Relaxed structures: AlTaO4

Shear strain was applied to AlTaO4 between [010] and [001]. The strain is the decrease of the right angle between them, in hundredths of a radian. Only the atoms relaxed in the strained cells.

AlTaO4 (C2/m), +1.5% shear strain between [010] and [001], relaxed in PBE (GPAW):
{"group": "P-1", "cell": {"a": 3.82, "b": 6.423, "c": 6.518, "alpha": 106.6, "beta": 90.86, "gamma": 107.04}, "sites": [["Al", "2i", 0.1988, 0.4015, 0.8198], ["O", "2i", 0.0535, 0.1145, 0.8647], ["O", "2i", 0.1442, 0.2814, 0.5245], ["O", "2i", 0.2632, 0.5236, 0.1422], ["O", "2i", 0.3556, 0.7172, 0.7966], ["Ta", "2i", 0.1097, 0.2111, 0.232]]}

AlTaO4 (C2/m), +3% shear strain between [010] and [001], relaxed in PBE (GPAW):
{"group": "P-1", "cell": {"a": 3.82, "b": 6.415, "c": 6.519, "alpha": 106.36, "beta": 91.72, "gamma": 106.8}, "sites": [["Al", "2i", 0.1969, 0.4014, 0.8197], ["O", "2i", 0.0498, 0.1145, 0.8646], ["O", "2i", 0.1475, 0.2813, 0.5246], ["O", "2i", 0.2646, 0.5235, 0.1422], ["O", "2i", 0.3526, 0.7172, 0.7966], ["Ta", "2i", 0.1138, 0.2112, 0.232]]}

AlTaO4 (C2/m), +4.5% shear strain between [010] and [001], relaxed in PBE (GPAW):
{"group": "P-1", "cell": {"a": 3.82, "b": 6.407, "c": 6.52, "alpha": 106.11, "beta": 92.58, "gamma": 106.56}, "sites": [["Al", "2i", 0.195, 0.4014, 0.8196], ["O", "2i", 0.046, 0.1145, 0.8645], ["O", "2i", 0.1509, 0.2811, 0.5246], ["O", "2i", 0.266, 0.5233, 0.1421], ["O", "2i", 0.3497, 0.7171, 0.7966], ["Ta", "2i", 0.1179, 0.2112, 0.2321]]}
